Relaxed structures: AuCu2Ti

In AuCu2Ti, every Ti atom was replaced by Co, In, Sn or Pt. Each began in the structure of AuCu2Ti, and the atoms and the lattice relaxed within its symmetry.

AuCu2Ti (F-43m), unstable to distortion according to a learned potential, relaxed in rVV10 (VASP):
{"group": "F-43m", "cell": {"a": 6.211}, "sites": [["Au", "4c", 0.25, 0.25, 0.25], ["Cu", "4b", 0, 0, 0.5], ["Cu", "4d", 0.25, 0.25, 0.75], ["Ti", "4a", 0, 0, 0]]}

AuCu2Co (F-43m), spin-polarized, unstable to distortion according to a learned potential, relaxed in rVV10 (VASP):
{"group": "F-43m", "cell": {"a": 6.037}, "sites": [["Au", "4c", 0.25, 0.25, 0.25], ["Co", "4a", 0, 0, 0], ["Cu", "4b", 0, 0, 0.5], ["Cu", "4d", 0.25, 0.25, 0.75]]}

AuCu2In (F-43m), unstable to distortion according to a learned potential, relaxed in PBE (Quantum ESPRESSO):
{"group": "F-43m", "cell": {"a": 6.358}, "sites": [["Au", "4c", 0.25, 0.25, 0.25], ["Cu", "4b", 0, 0, 0.5], ["Cu", "4d", 0.25, 0.25, 0.75], ["In", "4a", 0, 0, 0]]}

AuCu2In (F-43m), unstable to distortion according to a learned potential, relaxed in rVV10 (VASP):
{"group": "F-43m", "cell": {"a": 6.425}, "sites": [["Au", "4c", 0.25, 0.25, 0.25], ["Cu", "4b", 0, 0, 0.5], ["Cu", "4d", 0.25, 0.25, 0.75], ["In", "4a", 0, 0, 0]]}

AuCu2Sn (F-43m), unstable to distortion according to a learned potential, relaxed in PBE (Quantum ESPRESSO):
{"group": "F-43m", "cell": {"a": 6.429}, "sites": [["Au", "4c", 0.25, 0.25, 0.25], ["Cu", "4b", 0, 0, 0.5], ["Cu", "4d", 0.25, 0.25, 0.75], ["Sn", "4a", 0, 0, 0]]}

AuCu2Sn (F-43m), unstable to distortion according to a learned potential, relaxed in rVV10 (VASP):
{"group": "F-43m", "cell": {"a": 6.501}, "sites": [["Au", "4c", 0.25, 0.25, 0.25], ["Cu", "4b", 0, 0, 0.5], ["Cu", "4d", 0.25, 0.25, 0.75], ["Sn", "4a", 0, 0, 0]]}

AuCu2Pt (F-43m), unstable to distortion according to a learned potential, relaxed in rVV10 (VASP):
{"group": "F-43m", "cell": {"a": 6.248}, "sites": [["Au", "4c", 0.25, 0.25, 0.25], ["Cu", "4b", 0, 0, 0.5], ["Cu", "4d", 0.25, 0.25, 0.75], ["Pt", "4a", 0, 0, 0]]}

AuCu2In (F-43m), held on the lattice of AuCu2Ti, relaxed in PBE (Quantum ESPRESSO):
{"group": "F-43m", "cell": {"a": 6.168}, "sites": [["Au", "4c", 0.25, 0.25, 0.25], ["Cu", "4b", 0, 0, 0.5], ["Cu", "4d", 0.25, 0.25, 0.75], ["In", "4a", 0, 0, 0]]}

AuCu2In (F-43m), held on the lattice of AuCu2Ti, relaxed in rVV10 (VASP):
{"group": "F-43m", "cell": {"a": 6.211}, "sites": [["Au", "4c", 0.25, 0.25, 0.25], ["Cu", "4b", 0, 0, 0.5], ["Cu", "4d", 0.25, 0.25, 0.75], ["In", "4a", 0, 0, 0]]}
